Relaxed structures from a DFT study of La on Ga's site in GaP (F-43m)

They can include metastable forms and reference structures, such as a clean host or a free molecule. Learned potentials proposed many of the starting structures, and made any amorphous part.

A periodic cell (Ga26LaP27), relaxed in r2SCAN:
54
Lattice="-8.178 0 8.178 0 8.178 8.178 -8.178 8.178 0" pbc="T T T"
La -7.673 7.598 0.507
P -6.866 6.869 4.027
P -4.125 4.141 4.052
P -9.572 9.58 4.06
Ga -2.759 2.769 5.417
Ga -5.491 5.507 5.408
Ga -8.217 8.221 5.43
P -6.835 4.126 6.782
P -9.56 6.839 6.796
P -4.114 6.844 6.789
P -12.294 9.58 6.781
P -6.834 9.56 6.798
P -9.568 12.3 6.787
Ga -5.432 2.816 8.138
Ga -2.828 5.416 8.135
Ga -10.926 8.221 8.139
Ga -8.211 10.927 8.144
Ga -8.194 5.478 8.161
Ga -5.47 8.198 8.167
P -9.574 4.128 9.521
P -6.826 6.828 9.529
P -12.329 6.869 9.49
P -9.558 9.56 9.522
P -4.117 9.577 9.52
P -12.281 12.261 9.53
P -6.861 12.328 9.495
P -14.823 9.852 9.71
P -9.889 14.765 9.764
Ga -8.217 2.819 10.923
Ga -10.947 5.509 10.865
Ga -5.463 5.463 10.893
Ga -8.188 8.198 10.885
Ga -2.814 8.228 10.935
Ga -10.912 10.915 10.901
Ga -5.486 10.956 10.871
Ga -13.56 8.313 10.974
Ga -8.288 13.546 10.996
P -9.566 6.845 12.242
P -6.837 9.576 12.24
P -12.189 9.555 12.346
P -15.004 12.262 12.253
P -12.27 15.01 12.263
P -9.547 12.179 12.357
Ga -8.219 5.419 13.528
Ga -5.42 8.226 13.541
Ga -13.634 10.916 13.621
Ga -10.91 13.632 13.624
Ga -10.811 8.218 13.725
Ga -8.198 10.816 13.726
P -14.769 14.767 14.646
P -12.178 12.18 14.987
P -9.377 9.401 15.162
Ga -13.538 13.547 16.246
Ga -10.811 10.818 16.337

A periodic cell (Ga26LaP27, charge +2), relaxed in r2SCAN:
54
Lattice="-8.178 0 8.178 0 8.178 8.178 -8.178 8.178 0" pbc="T T T"
Ga -5.513 2.932 2.689
Ga -2.792 0.527 2.767
Ga -8.272 5.398 2.988
P -4.092 4.199 4.079
P -6.846 6.863 4.111
P -9.489 9.72 4.188
Ga -5.216 0.174 5.205
Ga -2.7 2.935 5.498
Ga -10.827 5.347 5.49
Ga -5.488 5.479 5.468
Ga -8.2 8.21 5.48
P -6.816 4.052 6.803
P -9.533 6.799 6.801
P -4.133 6.868 6.823
P -12.175 9.593 6.76
P -6.849 9.607 6.824
P -9.503 12.488 6.91
Ga -5.561 2.572 8.12
Ga -10.828 2.709 8.123
Ga -13.498 5.484 8.094
Ga -10.875 8.189 8.145
Ga -8.173 5.426 8.158
Ga -5.502 8.216 8.175
Ga -8.206 10.971 8.187
Ga -3.011 5.403 8.25
La -8.316 15.338 8.298
P -9.541 4.092 9.523
P -6.816 6.805 9.514
P -12.252 6.86 9.516
P -15.108 9.412 9.456
P -9.531 9.559 9.517
P -4.209 9.722 9.469
P -12.382 12.067 9.512
P -6.921 12.48 9.491
P -10.309 14.745 10.293
Ga -8.143 2.709 10.809
Ga -5.509 5.351 10.803
Ga -10.883 5.5 10.866
Ga -13.665 8.216 10.864
Ga -8.16 8.192 10.86
Ga -10.928 10.837 10.913
P -12.001 14.784 11.983
P -9.532 6.862 12.236
P -6.772 9.589 12.165
P -14.99 12.204 12.212
P -12.287 9.492 12.272
P -9.527 12.065 12.37
Ga -8.106 5.487 13.479
Ga -10.88 8.219 13.649
Ga -13.626 10.886 13.605
Ga -8.132 10.75 13.726
P -14.573 14.935 14.559
P -12.234 12.202 14.971
P -9.471 9.412 15.096

A periodic cell (Ga26LaP27, charge -2), relaxed in r2SCAN:
54
Lattice="-8.178 0 8.178 0 8.178 8.178 -8.178 8.178 0" pbc="T T T"
Ga -5.299 5.287 0.039
Ga -2.463 2.378 0.14
Ga -8.18 5.568 2.674
Ga -5.461 2.71 2.824
Ga -10.923 8.156 2.789
P -4.069 4.114 4.146
P -6.806 6.878 4.066
P -9.519 9.566 4.097
Ga -8.072 2.845 5.299
Ga -10.868 5.366 5.538
Ga -5.431 5.534 5.467
Ga -13.546 8.087 5.539
Ga -8.163 8.211 5.471
Ga -10.861 10.92 5.494
P -6.779 4.136 6.812
P -9.512 6.821 6.846
P -4.048 6.892 6.847
P -12.225 9.547 6.86
P -6.794 9.553 6.864
P -9.503 12.289 6.879
Ga -8.165 5.456 8.225
Ga -10.871 8.175 8.233
Ga -13.631 10.914 8.208
Ga -5.432 8.21 8.264
Ga -8.139 10.921 8.254
Ga -10.893 13.656 8.258
P -15.131 9.568 9.356
P -9.536 4.112 9.578
P -12.262 6.813 9.569
P -6.776 6.797 9.583
P -9.501 9.536 9.616
P -12.248 12.26 9.557
P -6.785 12.288 9.62
P -9.586 15.053 9.583
P -4.137 9.548 9.683
Ga -13.784 8.238 10.723
Ga -8.135 2.732 10.861
Ga -10.871 5.458 10.932
Ga -8.138 8.162 10.97
Ga -10.86 10.916 10.991
Ga -13.584 13.622 10.955
P -12.438 9.544 12.103
P -9.464 12.394 12.196
P -9.482 6.782 12.333
P -14.955 12.22 12.278
P -12.206 14.947 12.345
P -6.754 9.47 12.366
Ga -11.054 8.197 13.359
Ga -13.566 10.914 13.687
Ga -16.227 13.576 13.681
P -10.12 10.199 14.041
P -14.775 14.817 15.042
P -12.096 12.084 15.128
La -8.751 8.337 15.523

A periodic cell (Ga26LaP27, charge -2, atomic moments summing to 0.8 μB), relaxed in r2SCAN:
54
Lattice="-8.178 0 8.178 0 8.178 8.178 -8.178 8.178 0" pbc="T T T"
La -7.613 8.347 0.745
Ga -0.125 2.66 2.681
P -6.842 6.83 4.016
P -4.111 4.101 4.051
P -9.62 9.491 4.055
Ga -2.753 2.703 5.409
Ga -5.475 5.473 5.418
Ga -8.217 8.177 5.404
P -12.283 9.497 6.716
P -6.823 4.104 6.778
P -9.573 6.792 6.771
P -4.085 6.828 6.787
P -6.848 9.536 6.776
P -9.578 12.276 6.763
Ga -5.503 2.607 8.075
Ga -8.205 5.448 8.144
Ga -2.795 5.393 8.146
Ga -10.932 8.173 8.119
Ga -5.473 8.176 8.143
Ga -8.223 10.912 8.128
P -12.316 12.201 9.44
P -9.582 4.121 9.526
P -12.292 6.819 9.5
P -6.836 6.803 9.513
P -9.572 9.533 9.505
P -4.11 9.547 9.503
P -6.853 12.287 9.488
P -9.728 14.875 9.573
P -14.309 10.182 10.267
Ga -5.506 5.361 10.853
Ga -10.917 5.482 10.872
Ga -2.808 8.123 10.871
Ga -8.206 8.173 10.88
Ga -10.944 10.908 10.874
Ga -5.485 10.919 10.854
Ga -8.269 13.598 10.876
Ga -13.417 8.184 11.063
P -6.838 9.549 12.231
P -15.099 12.24 12.24
P -12.339 14.945 12.208
P -9.558 6.828 12.273
P -9.555 12.235 12.265
P -12.122 9.536 12.414
Ga -8.178 5.449 13.603
Ga -5.492 8.122 13.564
Ga -13.666 10.914 13.58
Ga -8.209 10.884 13.645
Ga -10.953 13.618 13.583
Ga -10.756 8.223 13.767
P -15.004 14.977 14.895
P -12.277 12.243 14.976
P -9.395 9.541 15.121
Ga -10.872 10.889 16.306
Ga -13.661 13.64 16.252

A periodic cell (Ga26LaP27, charge -4), relaxed in r2SCAN:
54
Lattice="-8.178 0 8.178 0 8.178 8.178 -8.178 8.178 0" pbc="T T T"
Ga -5.523 8.221 2.71
Ga -5.46 2.685 2.779
Ga -2.664 5.492 2.832
P -6.846 6.821 4.042
P -4.084 4.072 4.143
P -9.565 9.513 4.093
Ga -7.895 3.168 4.955
Ga -5.514 5.432 5.461
Ga -13.479 8.003 5.5
Ga -8.215 8.129 5.461
Ga -10.884 10.881 5.513
Ga -5.468 10.853 5.534
Ga -8.096 13.626 5.532
Ga -2.858 8.313 5.813
P -9.53 6.708 6.848
P -6.788 4.043 6.853
P -4.253 6.723 6.882
P -12.234 9.493 6.889
P -6.872 9.481 6.883
P -9.539 12.275 6.886
Ga -2.526 10.507 8.14
Ga -5.363 13.481 8.215
Ga -8.198 5.36 8.264
Ga -10.871 8.105 8.253
Ga -5.515 8.115 8.286
Ga -13.595 10.881 8.309
Ga -8.195 10.889 8.265
Ga -10.927 13.674 8.261
P -9.532 15.32 9.191
P -15.07 9.54 9.517
P -9.605 4.048 9.614
P -6.822 6.713 9.647
P -12.276 6.781 9.613
P -4.154 9.522 9.603
P -6.804 12.276 9.582
P -9.518 9.485 9.66
P -12.173 12.203 9.654
Ga -8.174 13.989 10.501
Ga -10.897 16.291 10.84
Ga -16.334 10.903 10.915
Ga -8.178 8.098 11.024
Ga -13.565 13.564 10.996
Ga -10.789 10.82 11.213
P -9.353 12.614 11.844
P -12.372 9.437 12.322
P -14.995 12.218 12.331
P -12.092 14.857 12.321
P -6.736 9.437 12.361
P -9.551 6.866 12.473
Ga -10.727 13.254 13.704
P -9.968 10.755 13.859
P -12.231 12.089 15.136
P -14.828 14.883 15.059
La -8.462 8.933 15.206

A periodic cell (Ga26LaP27, charge -3, atomic moments summing to 0.5 μB), relaxed in r2SCAN:
54
Lattice="-8.178 0 8.178 0 8.178 8.178 -8.178 8.178 0" pbc="T T T"
Ga -8.208 5.666 2.555
Ga -5.452 2.7 2.798
Ga -2.692 5.465 2.783
P -6.837 6.847 4.067
P -9.541 9.559 4.101
P -4.089 4.105 4.151
Ga -8.02 2.965 5.267
Ga -2.902 8.125 5.404
Ga -10.853 5.373 5.5
Ga -5.483 5.499 5.483
Ga -13.526 8.077 5.531
Ga -8.184 8.194 5.471
Ga -10.882 10.914 5.51
Ga -5.411 10.874 5.504
Ga -8.069 13.584 5.521
P -6.779 4.129 6.864
P -9.529 6.811 6.866
P -4.152 6.797 6.881
P -12.242 9.543 6.888
P -6.823 9.537 6.876
P -9.52 12.279 6.885
Ga -2.44 10.562 8.187
Ga -5.286 13.434 8.197
Ga -8.182 5.449 8.26
Ga -10.888 8.168 8.264
Ga -5.46 8.186 8.274
Ga -13.621 10.915 8.287
Ga -8.166 10.911 8.268
Ga -10.9 13.656 8.277
P -15.124 9.558 9.428
P -9.531 15.183 9.382
P -9.564 4.096 9.59
P -12.28 6.79 9.585
P -6.789 6.786 9.62
P -9.511 9.526 9.647
P -4.114 9.569 9.614
P -12.183 12.214 9.64
P -6.793 12.29 9.606
Ga -13.79 8.209 10.773
Ga -16.322 10.916 10.89
Ga -10.889 16.343 10.879
Ga -8.162 8.155 11.009
Ga -13.568 13.595 10.958
Ga -10.811 10.816 11.178
P -9.422 12.486 12.132
P -12.455 9.438 12.189
P -14.96 12.219 12.297
P -12.177 14.964 12.298
P -9.507 6.789 12.381
P -6.753 9.476 12.374
P -10.104 10.253 13.806
P -14.766 14.804 15.039
P -12.088 12.074 15.074
La -8.549 8.612 15.305

A periodic cell (Ga26LaP27, charge -1, atomic moments summing to 0.4 μB), relaxed in r2SCAN:
54
Lattice="-8.178 0 8.178 0 8.178 8.178 -8.178 8.178 0" pbc="T T T"
Ga -5.386 5.414 0.027
Ga -2.734 2.692 0.095
Ga -5.405 2.718 2.769
Ga -8.139 5.447 2.76
Ga -10.885 8.151 2.822
P -4.042 4.108 4.126
P -6.786 6.85 4.081
P -9.494 9.557 4.118
Ga -8.062 2.744 5.384
Ga -10.848 5.385 5.496
Ga -5.414 5.496 5.456
Ga -13.523 8.146 5.472
Ga -8.142 8.185 5.479
Ga -10.845 10.927 5.49
P -6.771 4.113 6.809
P -9.508 6.812 6.839
P -4.023 6.859 6.841
P -12.217 9.559 6.847
P -6.774 9.546 6.851
P -9.48 12.299 6.864
La -0.634 8.129 7.513
Ga -8.151 5.445 8.197
Ga -10.867 8.183 8.21
Ga -5.411 8.189 8.228
Ga -13.646 10.892 8.195
Ga -8.12 10.919 8.231
Ga -10.896 13.61 8.267
P -15.126 9.534 9.375
P -12.275 12.246 9.546
P -9.527 4.1 9.569
P -12.258 6.836 9.558
P -6.778 6.807 9.57
P -9.496 9.546 9.577
P -4.055 9.52 9.63
P -6.759 12.283 9.591
P -9.604 14.91 9.722
Ga -13.753 8.23 10.759
Ga -10.881 5.478 10.923
Ga -8.121 8.189 10.94
Ga -16.316 10.88 10.863
Ga -10.868 10.934 10.921
Ga -13.59 13.632 10.94
P -12.392 9.573 12.123
P -14.976 12.235 12.247
P -9.496 6.842 12.315
P -6.72 9.514 12.303
P -9.457 12.276 12.259
P -12.205 14.956 12.322
Ga -11.063 8.241 13.429
Ga -16.249 13.602 13.628
Ga -13.6 10.923 13.653
P -10.083 10.155 14.389
P -14.786 14.889 14.931
P -12.237 12.241 15.065

A periodic cell (Ga26LaP27, charge +1, atomic moments summing to 0.6 μB), relaxed in r2SCAN:
54
Lattice="-8.178 0 8.178 0 8.178 8.178 -8.178 8.178 0" pbc="T T T"
Ga -5.464 2.826 2.714
Ga -2.813 0.182 2.811
Ga -8.214 5.387 2.888
P -4.097 4.171 4.081
P -6.839 6.866 4.084
P -9.537 9.627 4.117
Ga -5.363 0.182 5.366
Ga -8.191 2.668 5.533
Ga -2.722 2.838 5.454
Ga -10.889 5.455 5.467
Ga -5.484 5.495 5.456
Ga -8.204 8.219 5.46
P -6.829 4.106 6.809
P -9.543 6.837 6.814
P -4.116 6.861 6.813
P -12.234 9.628 6.819
P -6.826 9.581 6.812
P -9.516 12.378 6.839
Ga -13.469 5.388 8.143
Ga -10.826 2.671 8.165
Ga -5.495 2.74 8.177
Ga -2.871 5.427 8.179
Ga -8.182 5.467 8.173
Ga -10.895 8.219 8.154
Ga -5.477 8.215 8.185
Ga -8.189 10.942 8.167
La -8.052 15.558 8.308
P -9.547 4.107 9.527
P -6.821 6.835 9.535
P -12.27 6.865 9.519
P -15.011 9.581 9.519
P -9.542 9.58 9.532
P -4.127 9.613 9.528
P -6.852 12.37 9.504
P -12.324 12.223 9.55
P -9.995 14.71 9.98
Ga -8.176 2.74 10.859
Ga -10.899 5.495 10.873
Ga -5.466 5.472 10.889
Ga -8.169 8.215 10.88
Ga -13.642 8.255 10.89
Ga -10.919 10.905 10.914
P -9.541 6.862 12.241
P -6.826 9.612 12.231
P -14.983 12.224 12.21
P -12.256 9.528 12.278
P -12.26 15.01 12.273
P -9.55 12.182 12.353
Ga -8.173 5.429 13.485
Ga -13.621 10.905 13.614
Ga -10.874 8.228 13.662
P -14.554 14.715 14.542
P -12.183 12.183 14.983
P -9.459 9.449 15.08

A periodic cell (Ga26LaP27, charge +2), relaxed in HSE06:
54
Lattice="-8.178 0 8.178 0 8.178 8.178 -8.178 8.178 0" pbc="T T T"
Ga -5.521 2.942 2.686
Ga -2.792 0.534 2.768
Ga -8.269 5.392 2.995
P -4.093 4.194 4.077
P -6.843 6.865 4.112
P -9.49 9.723 4.201
Ga -5.22 0.184 5.207
Ga -5.453 10.88 5.431
Ga -2.702 2.944 5.504
Ga -10.822 5.356 5.493
Ga -5.484 5.476 5.466
Ga -8.198 8.209 5.483
P -6.818 4.059 6.803
P -9.529 6.804 6.803
P -4.131 6.867 6.823
P -12.163 9.588 6.759
P -6.852 9.606 6.829
P -9.5 12.499 6.914
Ga -5.554 2.574 8.108
Ga -10.833 2.71 8.128
Ga -13.495 5.479 8.095
Ga -10.872 8.185 8.149
Ga -8.176 5.427 8.157
Ga -5.507 8.21 8.173
Ga -8.205 10.977 8.185
Ga -3.014 5.396 8.252
La -8.315 15.306 8.302
P -15.116 9.415 9.442
P -9.54 4.095 9.525
P -6.82 6.803 9.511
P -12.252 6.86 9.519
P -9.525 9.558 9.511
P -4.225 9.723 9.468
P -12.387 12.063 9.522
P -6.927 12.493 9.485
P -10.31 14.738 10.296
Ga -8.145 2.71 10.816
Ga -5.507 5.358 10.803
Ga -10.884 5.497 10.87
Ga -13.669 8.216 10.86
Ga -8.162 8.186 10.854
Ga -10.922 10.831 10.907
P -11.993 14.781 11.979
P -9.534 6.866 12.237
P -6.773 9.586 12.152
P -14.982 12.206 12.213
P -12.289 9.493 12.269
P -9.537 12.063 12.373
Ga -8.11 5.485 13.476
Ga -10.88 8.22 13.651
Ga -8.124 10.752 13.718
P -14.569 14.931 14.554
P -12.232 12.202 14.963
P -9.46 9.413 15.103

A periodic cell (Ga26LaP27, charge +1, net moment 1 μB), relaxed in HSE06:
54
Lattice="-8.178 0 8.178 0 8.178 8.178 -8.178 8.178 0" pbc="T T T"
Ga -5.473 2.834 2.706
Ga -2.821 0.186 2.817
Ga -8.214 5.381 2.891
P -4.096 4.156 4.081
P -6.838 6.865 4.082
P -9.535 9.626 4.124
Ga -5.359 0.186 5.359
Ga -5.475 5.492 5.447
Ga -8.181 2.676 5.53
Ga -2.714 2.841 5.462
Ga -10.886 5.466 5.47
Ga -8.198 8.216 5.46
P -6.823 4.117 6.809
P -9.538 6.842 6.817
P -4.113 6.859 6.809
P -12.229 9.627 6.821
P -6.829 9.577 6.818
P -9.51 12.387 6.845
Ga -13.465 5.382 8.143
Ga -10.828 2.679 8.176
Ga -5.494 2.737 8.173
Ga -2.875 5.421 8.18
Ga -8.182 5.472 8.174
Ga -10.894 8.216 8.159
Ga -5.474 8.21 8.182
Ga -8.187 10.945 8.168
La -8.058 15.541 8.301
P -9.546 4.117 9.534
P -6.824 6.839 9.532
P -12.272 6.865 9.52
P -15.015 9.57 9.513
P -9.536 9.577 9.528
P -4.137 9.615 9.527
P -6.858 12.381 9.498
P -12.33 12.223 9.558
P -10.004 14.704 9.99
Ga -8.18 2.734 10.859
Ga -10.907 5.494 10.883
Ga -5.47 5.478 10.885
Ga -8.172 8.209 10.882
Ga -13.638 8.252 10.895
Ga -10.913 10.904 10.905
P -9.545 6.861 12.245
P -6.827 9.613 12.222
P -14.976 12.223 12.202
P -12.256 9.543 12.278
P -12.264 15.002 12.27
P -9.562 12.182 12.359
Ga -8.172 5.423 13.481
Ga -13.63 10.905 13.62
Ga -10.877 8.23 13.659
P -14.544 14.707 14.534
P -12.177 12.183 14.972
P -9.457 9.458 15.082

A periodic cell (Ga26LaP27), relaxed in HSE06:
54
Lattice="-8.178 0 8.178 0 8.178 8.178 -8.178 8.178 0" pbc="T T T"
La -7.682 7.609 0.496
P -6.863 6.871 4.021
P -4.122 4.13 4.056
P -9.569 9.578 4.061
Ga -2.756 2.764 5.421
Ga -10.909 5.464 5.447
Ga -5.492 5.502 5.4
Ga -8.214 8.216 5.427
P -6.835 4.133 6.782
P -9.555 6.842 6.801
P -4.121 6.842 6.785
P -12.294 9.578 6.786
P -6.838 9.557 6.8
P -9.566 12.301 6.789
Ga -5.435 2.816 8.134
Ga -2.829 5.416 8.132
Ga -10.929 8.216 8.143
Ga -8.211 10.928 8.146
Ga -8.191 5.481 8.165
Ga -5.473 8.195 8.167
P -9.574 4.134 9.522
P -6.825 6.83 9.531
P -12.336 6.872 9.493
P -9.556 9.556 9.519
P -4.126 9.578 9.522
P -12.286 12.264 9.531
P -6.867 12.34 9.488
P -14.82 9.843 9.713
P -9.881 14.764 9.765
Ga -8.221 2.816 10.919
Ga -10.957 5.503 10.864
Ga -5.464 5.466 10.891
Ga -8.188 8.195 10.884
Ga -2.814 8.231 10.934
Ga -10.912 10.916 10.893
Ga -5.493 10.966 10.864
Ga -13.554 8.309 10.98
Ga -8.284 13.543 11.003
P -9.571 6.842 12.235
P -6.834 9.578 12.231
P -15.002 12.265 12.247
P -12.272 15.009 12.261
P -12.179 9.563 12.356
P -9.556 12.175 12.363
Ga -8.222 5.417 13.526
Ga -5.421 8.23 13.541
Ga -13.641 10.916 13.622
Ga -10.805 8.214 13.73
Ga -8.191 10.818 13.724
P -14.767 14.763 14.653
P -12.17 12.174 14.977
P -9.366 9.402 15.172
Ga -13.531 13.543 16.25
Ga -10.811 10.818 16.345

A periodic cell (Ga26LaP27, charge -1, net moment 1 μB), relaxed in HSE06:
54
Lattice="-8.178 0 8.178 0 8.178 8.178 -8.178 8.178 0" pbc="T T T"
Ga -5.39 5.419 0.037
Ga -2.736 2.704 0.098
Ga -5.405 2.712 2.767
Ga -8.131 5.444 2.756
Ga -10.884 8.149 2.817
P -4.046 4.111 4.118
P -6.78 6.844 4.091
P -9.506 9.563 4.122
Ga -8.066 2.746 5.393
Ga -10.845 5.382 5.505
Ga -5.398 5.499 5.466
Ga -13.528 8.146 5.47
Ga -8.145 8.187 5.472
Ga -10.85 10.942 5.49
P -6.764 4.117 6.809
P -9.505 6.815 6.835
P -4.01 6.862 6.849
P -6.776 9.545 6.845
P -12.215 9.561 6.838
P -9.481 12.307 6.865
La -0.615 8.144 7.535
Ga -8.149 5.445 8.192
Ga -10.866 8.184 8.2
Ga -5.409 8.191 8.218
Ga -13.653 10.877 8.193
Ga -8.126 10.917 8.218
Ga -10.898 13.605 8.269
P -15.146 9.52 9.367
P -9.529 4.111 9.571
P -12.247 6.84 9.562
P -6.782 6.814 9.559
P -9.497 9.546 9.569
P -4.052 9.517 9.621
P -12.283 12.231 9.55
P -6.763 12.271 9.583
P -9.594 14.913 9.712
Ga -13.76 8.224 10.756
Ga -10.873 5.487 10.936
Ga -8.129 8.187 10.937
Ga -16.323 10.876 10.862
Ga -10.862 10.927 10.924
Ga -13.593 13.636 10.928
P -12.399 9.576 12.118
P -14.964 12.226 12.239
P -9.491 6.845 12.328
P -6.73 9.511 12.3
P -9.457 12.278 12.264
P -12.205 14.948 12.322
Ga -11.062 8.238 13.435
Ga -16.247 13.596 13.627
Ga -13.592 10.922 13.661
P -10.086 10.152 14.402
P -14.796 14.894 14.939
P -12.238 12.248 15.073

A periodic cell (Ga26LaP27, charge -2), relaxed in HSE06:
54
Lattice="-8.178 0 8.178 0 8.178 8.178 -8.178 8.178 0" pbc="T T T"
Ga -5.297 5.293 0.045
Ga -2.457 2.368 0.153
Ga -8.187 5.567 2.661
Ga -5.464 2.712 2.823
Ga -10.933 8.161 2.789
P -4.074 4.117 4.141
P -6.807 6.864 4.073
P -9.523 9.567 4.095
Ga -8.075 2.834 5.291
Ga -5.415 5.535 5.476
Ga -13.542 8.087 5.53
Ga -8.167 8.207 5.466
Ga -10.865 10.928 5.487
Ga -10.868 5.35 5.551
P -6.783 4.135 6.807
P -9.513 6.819 6.842
P -4.021 6.901 6.848
P -12.221 9.549 6.856
P -6.795 9.55 6.856
P -9.499 12.285 6.873
Ga -8.168 5.453 8.222
Ga -10.872 8.172 8.227
Ga -13.63 10.914 8.204
Ga -8.137 10.916 8.247
Ga -5.43 8.209 8.253
Ga -10.892 13.643 8.257
P -15.14 9.568 9.357
P -9.545 4.114 9.571
P -12.26 6.819 9.574
P -6.784 6.807 9.577
P -9.502 9.534 9.604
P -12.253 12.255 9.568
P -6.787 12.285 9.614
P -9.591 15.072 9.568
P -4.142 9.553 9.675
Ga -13.787 8.234 10.731
Ga -8.143 2.736 10.864
Ga -10.875 5.457 10.932
Ga -8.147 8.162 10.971
Ga -10.86 10.912 10.978
Ga -13.594 13.627 10.952
P -12.44 9.558 12.107
P -9.47 12.389 12.195
P -9.484 6.77 12.334
P -14.943 12.213 12.283
P -12.199 14.928 12.349
P -6.753 9.466 12.357
Ga -11.043 8.2 13.353
Ga -13.552 10.922 13.708
Ga -16.221 13.58 13.683
P -10.127 10.206 14.071
P -14.777 14.833 15.054
P -12.085 12.08 15.161
La -8.739 8.359 15.527

A periodic cell (Ga26LaP27, charge -4), relaxed in HSE06:
54
Lattice="-8.178 0 8.178 0 8.178 8.178 -8.178 8.178 0" pbc="T T T"
Ga -5.524 8.221 2.713
Ga -5.458 2.691 2.777
P -6.853 6.809 4.039
P -4.082 4.079 4.134
P -9.565 9.515 4.095
Ga -7.9 3.146 4.982
Ga -5.509 5.431 5.458
Ga -13.479 8.006 5.494
Ga -8.209 8.129 5.456
Ga -10.891 10.884 5.505
Ga -5.452 10.859 5.536
Ga -2.863 8.304 5.835
P -9.524 6.713 6.842
P -6.777 4.045 6.854
P -4.257 6.714 6.894
P -12.231 9.494 6.885
P -6.865 9.483 6.872
P -9.539 12.272 6.874
Ga -10.867 8.105 8.245
Ga -2.525 10.503 8.155
Ga -5.37 13.479 8.22
Ga -8.199 5.36 8.257
Ga -5.525 8.114 8.286
Ga -13.588 10.878 8.31
Ga -8.194 10.887 8.253
Ga -10.916 13.671 8.262
P -9.538 15.347 9.175
P -15.084 9.532 9.511
P -9.616 4.052 9.606
P -6.834 6.714 9.649
P -12.277 6.788 9.605
P -9.518 9.489 9.649
P -4.161 9.519 9.602
P -6.823 12.273 9.589
P -12.161 12.199 9.658
Ga -8.187 13.998 10.493
Ga -10.901 16.29 10.846
Ga -16.339 10.906 10.916
Ga -10.842 5.503 11.007
Ga -8.184 8.105 11.026
Ga -13.561 13.567 10.988
Ga -10.774 10.819 11.21
P -9.344 12.609 11.863
P -12.356 9.44 12.325
P -14.986 12.222 12.329
P -12.088 14.845 12.327
P -6.729 9.442 12.353
P -9.568 6.884 12.478
Ga -10.72 13.251 13.712
Ga -16.284 13.632 13.698
P -9.979 10.724 13.875
P -12.214 12.088 15.149
P -14.829 14.882 15.057
La -8.462 8.925 15.219

A periodic cell (Ga26LaP27, charge -3, net moment 1 μB), relaxed in HSE06:
54
Lattice="-8.178 0 8.178 0 8.178 8.178 -8.178 8.178 0" pbc="T T T"
Ga -5.28 5.26 0.04
Ga -8.213 5.67 2.549
Ga -5.622 8.207 2.596
Ga -5.449 2.7 2.796
Ga -2.694 5.461 2.785
P -6.842 6.839 4.074
P -9.543 9.554 4.098
P -4.092 4.105 4.152
Ga -8.016 2.961 5.271
Ga -2.908 8.12 5.394
Ga -10.853 5.371 5.511
Ga -5.475 5.499 5.489
Ga -13.528 8.078 5.524
Ga -8.182 8.196 5.471
Ga -10.884 10.912 5.501
Ga -5.4 10.874 5.511
Ga -8.075 13.58 5.521
P -6.77 4.125 6.87
P -9.524 6.816 6.863
P -4.136 6.796 6.893
P -12.242 9.544 6.881
P -6.823 9.541 6.875
P -9.529 12.276 6.883
Ga -2.439 10.55 8.185
Ga -8.18 5.449 8.253
Ga -10.881 8.175 8.255
Ga -5.466 8.183 8.27
Ga -13.622 10.904 8.293
Ga -8.171 10.909 8.263
Ga -10.885 13.662 8.292
P -15.148 9.551 9.427
P -9.514 15.217 9.371
P -9.573 4.096 9.578
P -12.268 6.805 9.588
P -6.797 6.788 9.623
P -9.511 9.526 9.647
P -4.119 9.571 9.604
P -12.178 12.21 9.638
P -6.799 12.284 9.607
Ga -8.152 2.744 10.894
Ga -2.717 8.166 10.876
Ga -8.165 8.159 11.016
Ga -13.569 13.59 10.95
Ga -10.805 10.818 11.174
P -9.425 12.487 12.137
P -12.452 9.447 12.179
P -14.951 12.22 12.302
P -12.178 14.953 12.299
P -9.512 6.787 12.383
P -6.749 9.48 12.368
P -10.114 10.251 13.803
P -14.758 14.794 15.04
P -12.087 12.077 15.091
La -8.543 8.61 15.304

A periodic cell (Ga26LaP27, charge +2), relaxed in DD-RSH-CAM:
54
Lattice="-8.178 0 8.178 0 8.178 8.178 -8.178 8.178 0" pbc="T T T"
Ga -5.527 2.952 2.681
Ga -2.791 0.543 2.767
Ga -8.273 5.392 3
P -4.094 4.194 4.078
P -6.841 6.868 4.109
P -9.486 9.73 4.207
Ga -5.208 0.189 5.196
Ga -5.452 10.878 5.429
Ga -2.696 2.954 5.511
Ga -10.825 5.357 5.492
Ga -5.484 5.478 5.465
Ga -8.197 8.208 5.483
P -6.817 4.058 6.801
P -9.53 6.804 6.803
P -4.128 6.87 6.821
P -12.159 9.591 6.758
P -6.854 9.609 6.83
P -9.497 12.514 6.921
Ga -5.563 2.56 8.106
Ga -10.826 2.702 8.126
Ga -13.493 5.481 8.094
Ga -10.871 8.184 8.149
Ga -8.176 5.426 8.157
Ga -5.508 8.21 8.172
Ga -8.206 10.981 8.186
Ga -3.02 5.396 8.256
La -8.317 15.291 8.304
P -15.135 9.393 9.426
P -9.541 4.093 9.526
P -6.819 6.803 9.511
P -12.254 6.863 9.521
P -9.525 9.56 9.51
P -4.231 9.731 9.464
P -12.396 12.054 9.521
P -6.934 12.508 9.482
P -10.308 14.742 10.294
Ga -8.143 2.702 10.809
Ga -5.506 5.359 10.806
Ga -10.884 5.497 10.87
Ga -13.673 8.22 10.855
Ga -8.162 8.186 10.854
Ga -10.923 10.831 10.908
P -11.99 14.791 11.976
P -6.772 9.589 12.148
P -9.536 6.869 12.238
P -14.983 12.201 12.211
P -12.288 9.49 12.269
P -9.536 12.054 12.382
Ga -8.109 5.486 13.474
Ga -10.874 8.224 13.656
Ga -8.123 10.738 13.727
P -14.565 14.939 14.55
P -12.231 12.197 14.964
P -9.444 9.391 15.122
